Relaxed structures: MgSn5O6

Biaxial strain was applied to MgSn5O6 in the (001) plane. Positive strain is tensile. Indices refer to the conventional cell of the ordered crystal (P4mm). The atoms and the rest of the lattice relaxed, so that the only stress is the imposed one.

MgSn5O6 (P4mm), -1.5% biaxial strain in the (001) plane, relaxed in rev-vdW-DF2 (VASP):
{"group": "P4mm", "cell": {"a": 3.807, "c": 14.618}, "sites": [["Mg", "1a", 0, 0, 0.0363], ["O", "2c", 0, 0.5, 0.0031], ["O", "2c", 0, 0.5, 0.336], ["O", "2c", 0, 0.5, 0.6697], ["Sn", "1a", 0, 0, 0.4188], ["Sn", "1a", 0, 0, 0.7522], ["Sn", "1b", 0.5, 0.5, 0.2573], ["Sn", "1b", 0.5, 0.5, 0.5916], ["Sn", "1b", 0.5, 0.5, 0.9261]]}

MgSn5O6 (P4mm), +1.5% biaxial strain in the (001) plane, relaxed in rev-vdW-DF2 (VASP):
{"group": "P4mm", "cell": {"a": 3.923, "c": 14.159}, "sites": [["Mg", "1a", 0, 0, 0.033], ["O", "2c", 0, 0.5, 0.0054], ["O", "2c", 0, 0.5, 0.3347], ["O", "2c", 0, 0.5, 0.6708], ["Sn", "1a", 0, 0, 0.4167], ["Sn", "1a", 0, 0, 0.7523], ["Sn", "1b", 0.5, 0.5, 0.2555], ["Sn", "1b", 0.5, 0.5, 0.5923], ["Sn", "1b", 0.5, 0.5, 0.9285]]}

MgSn5O6 (P4mm), +3% biaxial strain in the (001) plane, relaxed in rev-vdW-DF2 (VASP):
{"group": "P4mm", "cell": {"a": 3.981, "c": 13.891}, "sites": [["Mg", "1a", 0, 0, 0.0322], ["O", "2c", 0, 0.5, 0.0074], ["O", "2c", 0, 0.5, 0.3329], ["O", "2c", 0, 0.5, 0.6716], ["Sn", "1a", 0, 0, 0.4147], ["Sn", "1a", 0, 0, 0.7527], ["Sn", "1b", 0.5, 0.5, 0.2533], ["Sn", "1b", 0.5, 0.5, 0.5927], ["Sn", "1b", 0.5, 0.5, 0.9305]]}

MgSn5O6 (P4mm), +3% biaxial strain in the (001) plane, other dimensions held, relaxed in rev-vdW-DF2 (VASP):
{"group": "P4mm", "cell": {"a": 3.981, "c": 14.395}, "sites": [["Mg", "1a", 0, 0, 0.026], ["O", "2c", 0, 0.5, 0.0014], ["O", "2c", 0, 0.5, 0.3384], ["O", "2c", 0, 0.5, 0.6714], ["Sn", "1a", 0, 0, 0.4176], ["Sn", "1a", 0, 0, 0.7501], ["Sn", "1b", 0.5, 0.5, 0.2615], ["Sn", "1b", 0.5, 0.5, 0.5951], ["Sn", "1b", 0.5, 0.5, 0.9271]]}
